Relaxed structures: CoNiAl3

Biaxial strain was applied to CoNiAl3 in the (100) plane. Positive strain is tensile. Indices refer to the conventional cell of the ordered crystal (Imm2). The atoms and the rest of the lattice relaxed, so that the only stress is the imposed one.

CoNiAl3 (Imm2), relaxed in r2SCAN (VASP):
{"group": "Imm2", "cell": {"a": 2.761, "b": 3.652, "c": 12.77}, "sites": [["Al", "2a", 0, 0, 0.178], ["Al", "2a", 0, 0, 0.4225], ["Al", "2a", 0, 0, 0.8012], ["Co", "2a", 0, 0, 0.9884], ["Ni", "2a", 0, 0, 0.6099]]}

CoNiAl3 (Imm2), -1% biaxial strain in the (100) plane, relaxed in r2SCAN (VASP):
{"group": "Imm2", "cell": {"a": 2.783, "b": 3.614, "c": 12.642}, "sites": [["Al", "2a", 0, 0, 0.1787], ["Al", "2a", 0, 0, 0.4216], ["Al", "2a", 0, 0, 0.8011], ["Co", "2a", 0, 0, 0.9887], ["Ni", "2a", 0, 0, 0.6099]]}

CoNiAl3 (Imm2), -1% biaxial strain in the (100) plane, relaxed in PBEsol (VASP):
{"group": "Imm2", "cell": {"a": 2.8, "b": 3.614, "c": 12.64}, "sites": [["Al", "2a", 0, 0, 0.1777], ["Al", "2a", 0, 0, 0.4226], ["Al", "2a", 0, 0, 0.801], ["Co", "2a", 0, 0, 0.9885], ["Ni", "2a", 0, 0, 0.6102]]}

CoNiAl3 (Imm2), -0.5% biaxial strain in the (100) plane, relaxed in r2SCAN (VASP):
{"group": "Imm2", "cell": {"a": 2.772, "b": 3.633, "c": 12.706}, "sites": [["Al", "2a", 0, 0, 0.1783], ["Al", "2a", 0, 0, 0.422], ["Al", "2a", 0, 0, 0.8012], ["Co", "2a", 0, 0, 0.9886], ["Ni", "2a", 0, 0, 0.6099]]}

CoNiAl3 (Imm2), -0.5% biaxial strain in the (100) plane, relaxed in PBEsol (VASP):
{"group": "Imm2", "cell": {"a": 2.788, "b": 3.633, "c": 12.704}, "sites": [["Al", "2a", 0, 0, 0.1773], ["Al", "2a", 0, 0, 0.423], ["Al", "2a", 0, 0, 0.8011], ["Co", "2a", 0, 0, 0.9884], ["Ni", "2a", 0, 0, 0.6102]]}

CoNiAl3 (Imm2), +0.5% biaxial strain in the (100) plane, relaxed in r2SCAN (VASP):
{"group": "Imm2", "cell": {"a": 2.752, "b": 3.669, "c": 12.834}, "sites": [["Al", "2a", 0, 0, 0.1776], ["Al", "2a", 0, 0, 0.4229], ["Al", "2a", 0, 0, 0.8012], ["Co", "2a", 0, 0, 0.9883], ["Ni", "2a", 0, 0, 0.61]]}

CoNiAl3 (Imm2), +0.5% biaxial strain in the (100) plane, relaxed in PBEsol (VASP):
{"group": "Imm2", "cell": {"a": 2.766, "b": 3.669, "c": 12.832}, "sites": [["Al", "2a", 0, 0, 0.1765], ["Al", "2a", 0, 0, 0.424], ["Al", "2a", 0, 0, 0.8011], ["Co", "2a", 0, 0, 0.9881], ["Ni", "2a", 0, 0, 0.6103]]}

CoNiAl3 (Imm2), +1% biaxial strain in the (100) plane, relaxed in r2SCAN (VASP):
{"group": "Imm2", "cell": {"a": 2.743, "b": 3.688, "c": 12.898}, "sites": [["Al", "2a", 0, 0, 0.1772], ["Al", "2a", 0, 0, 0.4234], ["Al", "2a", 0, 0, 0.8013], ["Co", "2a", 0, 0, 0.9881], ["Ni", "2a", 0, 0, 0.61]]}

CoNiAl3 (Imm2), +1% biaxial strain in the (100) plane, relaxed in PBEsol (VASP):
{"group": "Imm2", "cell": {"a": 2.756, "b": 3.687, "c": 12.895}, "sites": [["Al", "2a", 0, 0, 0.176], ["Al", "2a", 0, 0, 0.4245], ["Al", "2a", 0, 0, 0.8011], ["Co", "2a", 0, 0, 0.988], ["Ni", "2a", 0, 0, 0.6104]]}

CoNiAl3 (Imm2), +1% biaxial strain in the (100) plane, other dimensions held, relaxed in r2SCAN (VASP):
{"group": "Imm2", "cell": {"a": 2.761, "b": 3.688, "c": 12.898}, "sites": [["Al", "2a", 0, 0, 0.177], ["Al", "2a", 0, 0, 0.4235], ["Al", "2a", 0, 0, 0.8013], ["Co", "2a", 0, 0, 0.988], ["Ni", "2a", 0, 0, 0.6102]]}

CoNiAl3 (Imm2), +1% biaxial strain in the (100) plane, other dimensions held, relaxed in PBEsol (VASP):
{"group": "Imm2", "cell": {"a": 2.776, "b": 3.687, "c": 12.895}, "sites": [["Al", "2a", 0, 0, 0.1758], ["Al", "2a", 0, 0, 0.4247], ["Al", "2a", 0, 0, 0.8011], ["Co", "2a", 0, 0, 0.9878], ["Ni", "2a", 0, 0, 0.6106]]}
